Orthorhombic VTaSi2 from first principles

VTaSi2 was modelled from ZrTiSi2 (Pmm2; itself made from TiSi by substitution) by replacing Zr by V, then replacing Ti by Ta.

Method
The geometry is from LDA (VASP, 500 eV cutoff) under symmetry constraints. Values from the machine-learned potential PET-MAD-S 1.6, SCAN (VASP) and PBEsol (GPAW) follow a separate relaxation.

Computing times, on virtual CPUs of a shared server
Method | k-points | One run
LDA (VASP) | 12×11×10 | not given
PBEsol (GPAW) | 12×11×10 | 2.4 min on 2 CPUs
SCAN (VASP) | 12×11×10 | not given
PET-MAD-S 1.6 | n/a | under 1 s on 1 CPU
One run is the wall time to compute the 4-atom cell from scratch, at fixed geometry with those k-points, plus any analysis of its bands, orbitals and charges, which differs between methods.

A machine-learned potential finds that this structure, once disturbed, distorts and gains at least 77 meV per atom. The density of states is a broadened average over interpolated bands, and can be 20% or more from the value at the Fermi level itself.

Structure
data_VTaSi2
_symmetry_space_group_name_H-M 'Pmmm'
_symmetry_Int_Tables_number 47
_cell_length_a 3.355
_cell_length_b 3.768
_cell_length_c 4.381
_cell_angle_alpha 90
_cell_angle_beta 90
_cell_angle_gamma 90
loop_
_atom_site_label
_atom_site_fract_x
_atom_site_fract_y
_atom_site_fract_z
Si1 0 0.5 0.5
Si2 0.5 0.5 0
Ta1 0.5 0 0.5
V1 0 0 0

Properties
Property | LDA | PET-MAD-S 1.6 | SCAN | PBEsol
Formation energy (eV/atom) | −0.296 | −0.210 | −0.231 | −0.312
Volume per atom (Å³) | 13.85 | 14.23 | 14.13 | 14.14
Bulk modulus (GPa) | n/a | 162 | n/a | n/a
Density of states at E_F (states/eV per atom) | 0.59 | n/a | 0.55 | 0.59
Shear modulus (GPa) | n/a | 82 | n/a | n/a
Debye temperature from elasticity (K) | n/a | 428 | n/a | n/a

It has no band gap in LDA, and the states at the Fermi level are mainly V d and Ta d.

Stability
At 0 K, local-orbital PBE in the program CP2K finds it unstable, with imaginary vibration at the zone centre (down to 117i cm⁻¹).